Relaxed structures from a DFT study of interstitial As in BaTiO3 (R3m)

They can include metastable forms and reference structures, such as a clean host or a free molecule. Learned potentials proposed many of the starting structures, and made any amorphous part.

A periodic cell (AsBa12O36Ti12, charge +5), relaxed in DD-RSH-CAM:
61
Lattice="-5.6797 6.5584 -4.6628 2.8399 8.198 4.6628 5.6797 6.5584 -4.6628" pbc="T T T"
O -1.408 12.234 -6.955
O -2.837 9.749 -6.886
O 2.849 9.824 -6.913
O 1.42 12.262 -6.935
O -0.001 14.622 -6.824
Ti 0.09 13.07 -5.932
O 4.246 13.972 -4.661
O -1.382 9.008 -4.579
O 1.401 9.034 -4.613
O 4.278 9.067 -4.555
O -0.004 11.401 -4.598
Ba -2.833 11.51 -4.624
Ba 2.848 11.506 -4.649
O 1.456 13.848 -4.564
O 2.782 16.299 -4.562
O -2.837 6.476 -4.517
O 2.847 6.46 -4.524
O -4.27 9.048 -4.527
O -1.504 13.877 -4.509
Ba -0.03 15.838 -4.306
Ti 0.008 9.827 -3.689
Ti 5.682 9.844 -3.714
Ti 2.846 14.799 -3.589
Ti -2.821 5.045 -3.491
Ti 2.839 5.15 -3.327
Ba 5.68 13.576 -2.656
Ba 2.822 17.995 -2.353
O -1.406 5.748 -2.286
O 1.416 5.714 -2.302
O 0.008 8.129 -2.274
Ba -2.851 8.237 -2.321
Ba 2.861 8.259 -2.309
O 1.501 10.669 -2.251
Ba -0.004 13.092 -2.309
O 4.29 15.635 -2.293
O -1.502 10.673 -2.248
O 2.895 13.043 -2.226
O -2.899 13.055 -2.206
O 1.401 15.534 -2.225
O -1.368 15.566 -2.164
O 4.472 10.755 -2.052
O 6.893 10.756 -2.054
Ti -0.068 6.64 -1.308
Ti 5.667 16.525 -1.285
Ti -2.626 11.586 -1.189
Ti 2.626 11.577 -1.193
Ti 0.015 16.449 -1.222
As 5.685 11.466 -1.061
O 6.896 12.141 -0.058
O 4.471 12.153 -0.066
Ba 2.858 14.8 -0.054
O 1.442 7.439 0.029
Ba 0.003 9.892 -0.048
O 0.007 4.875 0.108
O 2.89 9.774 0.108
O -1.453 12.287 0.056
O 1.455 12.293 0.055
Ti 2.805 8.221 1.051
Ba 2.863 11.451 2.305
O 1.375 9.092 2.413
Ba 2.83 8.242 4.623

A periodic cell (AsBa12O36Ti12, charge +4, net moment 1 μB), relaxed in DD-RSH-CAM:
61
Lattice="-5.6797 6.5584 -4.6628 2.8399 8.198 4.6628 5.6797 6.5584 -4.6628" pbc="T T T"
O 1.261 12.37 -7.013
O -2.824 9.79 -6.843
Ti -0.175 13.132 -5.928
Ba 2.257 11.191 -5.102
Ba -5.649 6.544 -4.652
O -2.837 6.484 -4.591
O -0.162 11.42 -4.604
O -1.369 14.01 -4.597
O 2.923 16.338 -4.575
O 2.842 6.557 -4.527
O -1.481 8.978 -4.542
O 1.246 8.993 -4.542
O 4.295 9.123 -4.508
O 1.534 13.964 -4.54
O 1.385 18.929 -4.463
O 4.356 13.764 -4.353
Ti -0.181 9.754 -3.612
Ti 5.68 9.653 -3.517
As 4.118 12.213 -3.498
Ti 2.701 14.876 -3.514
Ba 2.746 8.237 -2.368
Ba 0.031 13.084 -2.382
Ba 2.762 18.032 -2.402
Ba -0.041 3.279 -2.273
Ba -2.893 8.134 -2.298
O 4.393 10.94 -2.285
O 3.121 13.074 -2.303
O 1.459 15.568 -2.276
O 5.672 17.924 -2.311
O -1.418 5.742 -2.198
O 1.349 5.755 -2.17
O 4.207 5.844 -2.196
O -0.075 8.161 -2.199
O 5.623 8.266 -2.245
O -1.384 10.629 -2.232
O -4.112 10.702 -2.178
O 1.569 10.735 -2.178
O -2.694 13.101 -2.244
O -1.342 15.619 -2.238
O 4.338 15.573 -2.223
Ba 6.136 13.285 -2.015
Ti -0.047 6.549 -1.337
Ti -2.712 11.406 -1.281
Ti 5.665 16.343 -1.3
Ti -0.056 16.427 -1.263
Ti 2.705 11.399 -0.992
Ba 2.779 4.934 0.024
Ba 5.705 9.926 -0.004
O 1.45 12.321 0.045
Ba 2.86 14.749 -0.024
O 1.366 2.492 0.094
Ba 0.012 9.774 0.053
O 2.927 9.882 0.065
O -1.343 12.291 0.065
O 1.576 7.469 0.161
O 4.305 12.352 0.174
O -0.091 5.065 0.317
Ti -0.05 13.14 0.995
Ti 2.929 8.159 1.08
Ti 5.635 13.138 1.114
O 1.45 9.075 2.473

A periodic cell (AsBa12O36Ti12, charge +3), relaxed in DD-RSH-CAM:
61
Lattice="-5.6797 6.5584 -4.6628 2.8399 8.198 4.6628 5.6797 6.5584 -4.6628" pbc="T T T"
Ba 0.043 9.821 -6.967
O 2.852 9.792 -6.951
O 1.344 12.334 -6.871
O -0.033 14.686 -6.863
O 1.466 17.276 -6.828
O -2.862 9.864 -6.675
O -1.463 12.303 -6.661
Ti 0.112 13.181 -5.821
Ba 2.812 11.447 -4.721
Ba 0.019 16.378 -4.664
O -2.854 6.542 -4.623
O 4.236 8.902 -4.586
O -1.373 9.03 -4.559
O 1.391 9.016 -4.642
O 1.448 13.951 -4.573
O -4.314 8.942 -4.518
O 0.023 11.43 -4.534
O -1.375 14.013 -4.482
O 2.829 16.362 -4.514
O 2.806 6.431 -4.357
Ba -2.781 11.449 -4.403
Ti 0.039 9.801 -3.679
Ti 5.605 9.718 -3.65
Ti 2.83 14.817 -3.578
Ba 5.79 13.052 -3.221
Ti 2.831 4.924 -2.754
O -1.416 5.774 -2.388
Ba -2.911 8.25 -2.363
O 0.005 8.162 -2.373
Ba 0.02 13.102 -2.359
Ba 2.857 8.235 -2.318
O 1.492 10.648 -2.269
O 4.25 10.67 -2.262
O 2.907 13.059 -2.27
O 4.315 15.525 -2.3
O 1.396 15.595 -2.256
O -1.454 10.679 -2.198
O -2.861 13.065 -2.174
O -1.36 15.647 -2.207
O 1.377 5.749 -2.061
Ti -0.195 6.665 -1.468
Ti 2.848 11.431 -1.374
Ti 5.704 16.422 -1.363
Ti -2.784 11.47 -1.269
Ti -0.022 16.273 -1.168
As 5.646 13.129 -0.562
O -1.493 7.429 -0.167
Ba 0.034 9.872 -0.066
Ba 2.801 14.768 -0.105
O -0.099 4.629 -0.046
O 1.634 7.593 -0.041
O 1.346 12.337 0.05
Ba -2.815 14.742 0.008
O 2.931 9.907 0.098
O -1.418 12.319 0.119
O 4.35 12.376 0.307
O 6.937 12.393 0.36
Ti 2.921 8.298 1.023
Ti 0.005 13.084 0.999
Ba 2.804 11.446 2.339
O 1.375 9.025 2.419

A periodic cell (AsBa12O36Ti12, charge +2, net moment 1 μB), relaxed in DD-RSH-CAM:
61
Lattice="-5.6797 6.5584 -4.6628 2.8399 8.198 4.6628 5.6797 6.5584 -4.6628" pbc="T T T"
O 1.454 12.296 -7.107
Ba 0.048 9.879 -6.971
O -1.391 12.142 -6.951
O -2.833 9.749 -6.905
O 2.871 9.781 -6.884
O -0.031 14.694 -6.925
O 1.445 17.184 -6.93
Ti 2.855 8.385 -5.756
Ti 0.01 13.263 -5.779
Ba 2.858 11.944 -5.094
O 1.437 8.948 -4.652
O 1.383 13.95 -4.695
O -2.813 6.544 -4.641
Ba 5.656 6.584 -4.63
Ba 0.062 6.653 -4.604
O -4.282 9.045 -4.559
O -1.376 9.033 -4.561
O 4.277 8.964 -4.624
Ba -2.832 11.463 -4.641
O -1.323 13.813 -4.64
O 4.249 14.021 -4.565
Ba -0.012 16.372 -4.644
O 2.866 16.377 -4.567
O 1.426 18.789 -4.62
O 2.859 6.399 -4.503
O 0.087 11.364 -4.549
Ti 5.823 9.848 -3.568
Ti -0.146 9.863 -3.568
Ti 2.99 14.926 -3.478
As 2.839 10.158 -3.043
Ba 0.035 13.129 -2.381
O -1.32 5.877 -2.308
Ba -2.835 8.258 -2.335
O -1.406 10.628 -2.294
Ba 5.669 13.142 -2.326
O 1.408 15.596 -2.271
O 4.253 15.58 -2.302
Ba 0.007 3.338 -2.239
O 0.088 8.196 -2.221
O -2.818 13.014 -2.212
O -1.373 15.548 -2.227
O 1.335 5.699 -2.126
O 4.208 10.709 -2.055
O 2.861 13.127 -2.123
Ba 2.871 7.654 -2.033
O 1.495 10.749 -2.042
Ti 0.007 6.633 -1.257
Ti 0.018 16.356 -1.327
Ti -2.839 11.517 -1.241
Ti 2.852 11.803 -0.895
Ba 0.033 9.871 0.038
O -1.348 12.299 0.009
O -0.052 4.828 0.168
O 1.466 7.365 0.167
O 2.849 9.77 0.211
O 4.261 12.3 0.173
O 1.461 12.357 0.162
Ti -0.106 13.234 1.004
Ti 5.839 13.064 1.108
Ti 2.7 8.319 1.244
O 1.444 8.967 2.419

A periodic cell (AsBa12O36Ti12, charge +1), relaxed in DD-RSH-CAM:
61
Lattice="-5.6797 6.5584 -4.6628 2.8399 8.198 4.6628 5.6797 6.5584 -4.6628" pbc="T T T"
O 2.797 9.843 -6.941
O 1.394 12.247 -6.949
O -1.346 12.448 -6.854
O -2.555 9.696 -6.527
Ti 0.178 12.884 -5.777
Ba 0.227 15.947 -4.945
O 2.837 6.774 -4.656
O 4.279 9.106 -4.666
O -0.002 11.454 -4.67
O 1.456 13.801 -4.708
O -2.877 6.5 -4.568
O 1.392 9.047 -4.598
Ba 2.887 11.441 -4.637
Ba -2.831 11.465 -4.596
O 4.284 13.967 -4.588
O 2.832 16.376 -4.637
O -1.467 13.951 -4.518
O -1.324 8.929 -4.448
Ti 5.75 9.709 -3.588
Ti 0.047 9.665 -3.518
Ti 2.97 14.675 -3.451
Ti 2.93 5.609 -3.28
O 5.678 8.23 -2.466
Ba 0.018 13.045 -2.36
O 2.787 13.137 -2.435
Ba -2.783 8.118 -2.348
Ba 2.871 8.398 -2.27
O -4.211 10.64 -2.286
O -1.433 10.673 -2.281
O 1.42 10.697 -2.295
O 4.21 10.691 -2.294
Ba 5.751 13.068 -2.295
O 1.395 15.483 -2.265
O 4.249 15.56 -2.306
Ba 2.83 17.934 -2.332
Ba -0.219 3.315 -2.234
O -1.311 5.807 -2.21
O 1.474 5.991 -2.193
O 0.047 8.26 -2.219
O -1.384 15.574 -2.223
O -2.877 13.029 -2.131
Ti -2.747 11.341 -1.303
Ti 2.894 11.424 -1.271
Ti 0.022 16.201 -1.223
Ti 5.703 16.423 -1.25
Ti -0.036 6.533 -1.128
O 4.021 12.501 -0.308
O 0.059 4.994 0.013
Ba 0.023 9.81 -0.008
O 2.86 9.851 0.047
Ba 2.785 14.729 0.015
Ba -2.793 14.753 -0.041
O 1.37 2.462 0.05
O -1.469 12.274 0.088
O 1.282 12.31 0.09
O 1.489 7.464 0.169
O 6.662 12.32 0.343
Ti -0.085 13.015 1.035
Ti 2.884 8.231 1.058
As 5.143 11.644 1.084
O 1.369 9.108 2.429

A periodic cell (AsBa12O36Ti12, net moment 1 μB), relaxed in DD-RSH-CAM:
61
Lattice="-5.6797 6.5584 -4.6628 2.8399 8.198 4.6628 5.6797 6.5584 -4.6628" pbc="T T T"
Ba 0.022 9.874 -6.991
O 1.378 12.247 -7.026
O 0.091 14.65 -7.009
O 2.775 9.746 -6.903
O -2.833 9.768 -6.927
O -1.424 12.283 -6.946
Ti -0.02 13.233 -5.926
Ti -2.685 8.286 -5.843
Ti 2.948 8.288 -5.798
Ba 2.68 11.629 -4.857
O 4.26 8.9 -4.753
O -4.193 8.85 -4.732
O -1.472 8.965 -4.662
Ba -2.709 11.544 -4.679
O 1.333 13.869 -4.69
O 2.813 6.498 -4.582
Ba 0.015 6.66 -4.616
O -0.029 11.385 -4.58
O 2.825 16.301 -4.573
O 1.416 9.035 -4.522
O 4.183 13.868 -4.536
Ba 0.131 16.299 -4.538
Ti -2.821 5.041 -3.505
Ti 0.121 9.942 -3.463
Ti 2.941 14.811 -3.468
As 4.025 10.351 -2.634
O -4.193 10.552 -2.367
Ba -0.013 13.17 -2.363
Ba 5.788 13.261 -2.354
Ba -0.014 3.301 -2.275
O -1.507 5.693 -2.304
Ba 2.68 7.906 -2.285
Ba -2.75 8.179 -2.269
O -1.504 10.628 -2.27
O -2.86 13.008 -2.264
O 4.179 15.512 -2.313
O 1.387 15.55 -2.271
O -0.052 8.104 -2.211
O 1.176 10.693 -2.22
O 2.733 13.087 -2.171
O 1.348 5.76 -2.124
O 4.578 11.331 -1.337
Ti -2.702 11.519 -1.218
Ti 0.066 6.585 -1.133
Ti 2.75 11.711 -0.987
O 0.122 4.813 0.043
O 1.342 7.365 0.036
O 4.216 7.397 -0.033
Ba -0.012 9.851 0.048
O -1.497 12.242 0.005
Ba -2.842 14.726 -0.021
O 2.778 9.826 0.08
O 1.316 12.273 0.114
O 6.959 12.275 0.053
O -0.009 14.66 0.053
O 4.027 12.57 0.424
Ti 0.436 3.295 1.019
Ti 2.889 8.353 1.129
Ti 5.677 13.096 1.07
O 4.184 8.946 2.27
O 1.389 9.004 2.352

A periodic cell (AsBa12O36Ti12, charge -1), relaxed in DD-RSH-CAM:
61
Lattice="-5.6797 6.5584 -4.6628 2.8399 8.198 4.6628 5.6797 6.5584 -4.6628" pbc="T T T"
O 1.379 12.177 -7.003
O 0.147 14.528 -7.01
O 2.792 9.739 -6.905
O -1.442 12.248 -6.948
Ti -2.727 8.286 -5.861
Ti 0.03 13.159 -5.921
Ti 2.975 8.269 -5.801
O -4.229 8.868 -4.755
Ba 2.75 11.577 -4.807
O 4.263 8.938 -4.717
O -1.51 8.971 -4.685
Ba -2.713 11.526 -4.681
O 1.358 13.823 -4.671
O 2.818 6.513 -4.601
Ba 0.002 6.701 -4.62
O -0.035 11.37 -4.588
Ba 0.125 16.247 -4.591
O 2.804 16.296 -4.602
O 1.399 9.029 -4.54
O 4.177 13.888 -4.543
Ti -2.796 5.031 -3.48
Ti 0.127 9.92 -3.452
Ti 2.94 14.8 -3.471
As 4.09 10.383 -2.486
O -4.238 10.552 -2.423
Ba 5.768 13.229 -2.395
Ba -0.009 3.285 -2.284
O -1.498 5.704 -2.315
Ba 2.728 7.94 -2.32
Ba -2.776 8.186 -2.294
O -1.516 10.625 -2.28
O -2.875 13.007 -2.275
Ba 0 13.148 -2.349
O 4.173 15.53 -2.326
O 1.367 15.553 -2.279
O -0.024 17.963 -2.295
Ba 2.857 18.04 -2.338
O -0.058 8.132 -2.238
O 1.183 10.69 -2.249
O 2.734 13.149 -2.155
O 1.395 5.818 -2.134
O 4.628 11.427 -1.189
Ti -2.731 11.506 -1.222
Ti 0.11 6.585 -1.141
Ti 2.797 11.748 -0.97
O 0.167 4.861 -0.07
O 1.356 7.398 0.026
O 4.196 7.393 -0.002
Ba 0.001 9.853 0.034
O -1.531 12.221 -0.018
Ba -2.835 14.716 -0.017
O 1.281 12.27 0.108
O 6.951 12.283 0.059
O -0.03 14.658 0.063
O 2.772 9.836 0.161
O 3.951 12.664 0.481
Ti 0.341 3.34 0.965
Ti 2.924 8.324 1.123
Ti 5.67 13.112 1.077
O 4.201 8.925 2.299
O 1.366 9.005 2.398

A periodic cell (AsBa12O36Ti12, charge +4, net moment 1 μB), relaxed in HSE06:
61
Lattice="-5.6797 6.5584 -4.6628 2.8399 8.198 4.6628 5.6797 6.5584 -4.6628" pbc="T T T"
O 2.845 9.876 -6.891
O -1.424 12.227 -6.935
O 1.415 12.267 -6.917
O -2.851 9.741 -6.821
O -0.015 14.608 -6.833
Ti 2.826 8.369 -5.927
Ti 0.068 13.078 -5.911
Ba 5.643 6.601 -4.683
O 4.197 13.987 -4.706
O -1.386 8.994 -4.558
O 1.409 9.04 -4.581
O -0.014 11.403 -4.566
Ba 2.851 11.521 -4.622
O 1.443 13.86 -4.552
O 2.844 6.441 -4.523
O -2.849 6.483 -4.514
O -4.289 9.037 -4.504
O 4.253 9.075 -4.523
O -1.472 13.873 -4.515
O 2.796 16.311 -4.541
Ba -0.016 15.945 -4.341
Ti -0.001 9.817 -3.661
Ti 5.671 9.857 -3.66
Ti 2.808 14.806 -3.589
Ti -2.852 5.022 -3.505
Ti 2.832 5.11 -3.339
Ba 5.68 13.74 -2.762
O 1.397 5.701 -2.293
O -1.398 5.751 -2.285
O 0.011 8.144 -2.274
Ba -2.863 8.237 -2.314
Ba 2.856 8.252 -2.297
Ba -0.006 13.099 -2.311
O 4.265 15.705 -2.261
Ba 2.806 18.011 -2.329
O -1.505 10.669 -2.227
O 1.496 10.671 -2.229
O -2.92 13.049 -2.189
O 2.915 13.043 -2.208
O -1.391 15.545 -2.165
O 1.398 15.526 -2.208
O 4.435 10.657 -2.018
O 6.924 10.657 -2.017
Ti -0.074 6.626 -1.326
Ti -2.676 11.568 -1.178
Ti 2.666 11.563 -1.176
As 5.677 11.65 -1.167
Ti -0.004 16.419 -1.202
O 1.499 7.441 -0.019
Ba 0.002 9.912 -0.048
O 4.43 12.087 0.049
Ba 2.872 14.784 -0.048
O 0.002 4.886 0.129
Ba 2.828 4.941 0.053
O 2.874 9.773 0.126
O 6.924 12.076 0.053
O -1.45 12.293 0.078
O 1.443 12.296 0.067
Ti 2.856 8.218 1.044
Ba 2.86 11.456 2.328
O 1.389 9.163 2.449

A periodic cell (AsBa12O36Ti12, charge +3), relaxed in r2SCAN:
61
Lattice="-5.6797 6.5584 -4.6628 2.8399 8.198 4.6628 5.6797 6.5584 -4.6628" pbc="T T T"
Ba 0.02 13.097 -9.282
Ba 0.039 9.829 -6.958
O 2.85 9.799 -6.954
O 1.387 12.315 -6.899
O -0.018 14.711 -6.884
O 1.417 17.27 -6.872
O -2.846 9.837 -6.712
O -1.431 12.311 -6.698
Ti 0.128 13.177 -5.79
Ba 2.822 11.458 -4.694
O -2.847 6.542 -4.614
O 4.237 8.918 -4.598
O -1.386 9.022 -4.574
O 1.402 9.009 -4.643
O 0.021 11.448 -4.558
O 1.436 13.939 -4.575
Ba 0.016 16.382 -4.629
O -4.281 8.949 -4.548
O -1.373 13.984 -4.51
O 2.821 16.399 -4.538
O 2.811 6.471 -4.381
Ba -2.793 11.457 -4.424
Ti 0.033 9.816 -3.642
Ti 5.635 9.752 -3.6
Ti 2.817 14.837 -3.507
Ba 5.751 13.072 -3.219
Ti 2.844 4.92 -2.779
O -1.423 5.752 -2.384
O 0.01 8.182 -2.374
Ba -2.898 8.246 -2.334
Ba 2.867 8.242 -2.314
O 1.476 10.653 -2.276
O 4.27 10.686 -2.27
Ba 0.015 13.096 -2.329
O 2.916 13.089 -2.276
O 4.303 15.512 -2.301
O 1.425 15.575 -2.269
O -1.45 10.674 -2.22
O -2.885 13.094 -2.203
O -1.374 15.617 -2.22
O 1.382 5.749 -2.093
Ti -0.186 6.662 -1.43
Ti 2.839 11.442 -1.325
Ti -2.806 11.466 -1.255
Ti 5.714 16.415 -1.302
Ti -0.039 16.282 -1.115
As 5.639 13.134 -0.586
O -1.504 7.436 -0.186
O -0.073 4.653 -0.083
O 1.615 7.561 -0.083
Ba 0.017 9.871 -0.051
Ba 2.8 14.762 -0.054
O 1.373 12.324 0.043
O 2.916 9.899 0.082
O -1.436 12.312 0.095
O 4.324 12.358 0.288
O 6.968 12.376 0.317
Ti 2.906 8.258 1.056
Ti -0.007 13.063 1.054
Ba 2.811 11.434 2.341
O 1.375 8.995 2.412

A periodic cell (AsBa12O36Ti12, charge +1), relaxed in r2SCAN:
61
Lattice="-5.6797 6.5584 -4.6628 2.8399 8.198 4.6628 5.6797 6.5584 -4.6628" pbc="T T T"
O 2.809 9.862 -6.961
O 1.402 12.253 -6.962
O 1.437 17.195 -6.972
O -1.349 12.435 -6.878
O -2.54 9.776 -6.518
Ti 0.146 12.908 -5.768
Ba 0.201 15.909 -4.951
O 2.837 6.747 -4.692
O 4.251 9.084 -4.674
O -0.009 11.444 -4.66
O 1.467 13.79 -4.691
O 2.828 16.407 -4.664
O -2.847 6.516 -4.585
Ba -0.045 6.557 -4.632
O 1.406 9.04 -4.623
Ba 2.876 11.445 -4.619
Ba -2.839 11.484 -4.572
O 4.287 13.962 -4.614
O -1.36 8.935 -4.472
O -1.457 13.914 -4.544
Ti 5.744 9.73 -3.554
Ti 0.036 9.694 -3.499
Ti 2.934 14.693 -3.416
Ti 2.914 5.57 -3.309
O 5.68 8.192 -2.474
O 2.787 13.142 -2.404
Ba -2.791 8.127 -2.328
O -1.439 10.678 -2.278
O 1.415 10.692 -2.3
O 4.241 10.673 -2.292
Ba 0.009 13.052 -2.322
Ba 5.732 13.09 -2.292
O 1.406 15.514 -2.306
O 4.245 15.57 -2.321
Ba 2.857 17.961 -2.325
Ba -0.183 3.311 -2.231
O -1.369 5.778 -2.249
O 1.44 5.921 -2.228
O 0.043 8.255 -2.244
Ba 2.859 8.368 -2.249
O -2.879 13.093 -2.188
O -1.382 15.583 -2.249
Ti -2.769 11.359 -1.252
Ti 2.887 11.406 -1.199
Ti 0.025 16.241 -1.179
Ti 5.719 16.446 -1.218
Ti -0.059 6.529 -1.102
O 4.058 12.528 -0.277
O 1.386 2.453 0.026
O 0.029 4.983 0.012
Ba 0.014 9.816 0.016
Ba -2.794 14.751 -0.023
O 1.469 7.443 0.116
O 2.879 9.865 0.058
O -1.471 12.295 0.068
O 1.329 12.299 0.066
O 6.73 12.271 0.29
Ti 2.871 8.185 1.132
As 5.19 11.592 1.095
Ti -0.039 13.037 1.087
O 1.394 9.088 2.397

A periodic cell (AsBa12O36Ti12, charge +4, net moment 1 μB), relaxed in DD-RSH-CAM:
61
Lattice="-5.6797 6.5584 -4.6628 2.8399 8.198 4.6628 5.6797 6.5584 -4.6628" pbc="T T T"
O 2.843 9.883 -6.896
O -1.424 12.221 -6.928
O 1.412 12.265 -6.921
O -2.851 9.74 -6.815
O -0.017 14.592 -6.824
Ti 2.823 8.383 -5.933
Ti 0.067 13.063 -5.92
Ba 5.639 6.612 -4.688
O 4.191 13.989 -4.697
O -1.38 8.997 -4.556
O 1.406 9.045 -4.584
O -0.013 11.398 -4.565
Ba 2.847 11.523 -4.623
O 1.448 13.863 -4.551
O 2.844 6.426 -4.501
O -2.852 6.478 -4.513
O -4.298 9.046 -4.496
O 4.253 9.089 -4.518
O -1.476 13.88 -4.508
O 2.795 16.303 -4.538
Ba -0.011 15.943 -4.35
Ti 0.001 9.812 -3.667
Ti 5.668 9.868 -3.666
Ti 2.809 14.795 -3.605
Ti -2.854 5.017 -3.508
Ti 2.832 5.102 -3.332
Ba 5.685 13.747 -2.76
O 1.395 5.7 -2.288
O -1.395 5.754 -2.287
O 0.011 8.137 -2.274
Ba -2.865 8.235 -2.32
Ba 2.856 8.251 -2.306
Ba -0.001 13.097 -2.312
O 4.275 15.713 -2.254
Ba 2.803 18.004 -2.335
O -1.514 10.673 -2.222
O 1.505 10.671 -2.224
O -2.911 13.047 -2.182
O 2.909 13.04 -2.202
O 1.388 15.536 -2.205
O -1.384 15.552 -2.166
O 4.446 10.672 -2.01
O 6.914 10.675 -2.012
Ti -0.071 6.614 -1.34
Ti -2.677 11.569 -1.175
Ti 2.665 11.562 -1.174
As 5.677 11.655 -1.164
Ti 0 16.416 -1.207
Ba 0.004 9.909 -0.056
Ba 2.873 14.785 -0.055
O 1.507 7.444 -0.009
O 4.44 12.085 0.042
O 6.914 12.075 0.047
O -0.001 4.889 0.125
Ba 2.828 4.938 0.056
O 2.876 9.768 0.128
O -1.449 12.293 0.075
O 1.443 12.293 0.065
Ti 2.858 8.216 1.04
Ba 2.861 11.449 2.328
O 1.377 9.172 2.461
